Crystal record: Al2B4N5P (Amm2)

The starting structure is that of BN (P6_3/mmc), with 1/6 of the N replaced by P and 1/3 of the B replaced by Al in one ordered arrangement.

We optimised the atoms and lattice with plane-wave PBE+D3(BJ) in VASP, keeping the symmetry. We then ran the hybrid HSE06@PBE (GPAW) on the result. For comparison we relaxed it with the machine-learned potential PET-MAD-S 1.6+D3(BJ).

Computing times, on virtual CPUs of a shared server
Method | k-points | One run
PBE+D3(BJ) (VASP) | 4×6×6 | not given
HSE06@PBE (GPAW) | 2×3×3 | 1.7 min on 2 CPUs
PET-MAD-S 1.6+D3(BJ) | n/a | under 1 s on 1 CPU
One run is the wall time to compute the 12-atom cell from scratch, at fixed geometry with those k-points, plus any analysis of its bands, orbitals and charges, which differs between methods.

A machine-learned potential finds that this structure, once disturbed, distorts and gains at least 232 meV per atom. The formation energy's elemental references include orthorhombic P. In PBE+D3(BJ), the conduction edge lies off the points of symmetry and was only roughly located, which at times puts the electron mass 10% or more off.

data_Al2B4N5P
_symmetry_space_group_name_H-M 'Amm2'
_symmetry_Int_Tables_number 38
_cell_length_a 6.378
_cell_length_b 8.104
_cell_length_c 5.867
_cell_angle_alpha 90
_cell_angle_beta 90
_cell_angle_gamma 90
loop_
_atom_site_label
_atom_site_fract_x
_atom_site_fract_y
_atom_site_fract_z
B1 0 0.3281 0.4676
B2 0.5 0 0.2602
B3 0 0 0.3217
N1 0 0.1699 0.4183
N2 0.5 0.1493 0.1484
N3 0 0 0.0546
Al1 0.5 0.3081 0.3519
P1 0.5 0 0.5911

Property | PBE+D3(BJ) | HSE06@PBE | PET-MAD-S 1.6+D3(BJ)
Band gap (eV) | 0.98 | 1.73 | n/a
Formation energy (eV/atom) | −0.339 | n/a | −0.424
Volume per atom (Å³) | 12.64 | n/a | 12.71
Harmonic-mean electron mass (m_e) | 0.463 | n/a | n/a

In PBE+D3(BJ) the gap is nearly direct; the valence edge is mainly P p; the conduction edge is mainly B p.

At 0 K, PET-MAD-S 1.6+D3(BJ) finds it unstable, with imaginary vibration at the zone centre (down to 184i cm⁻¹).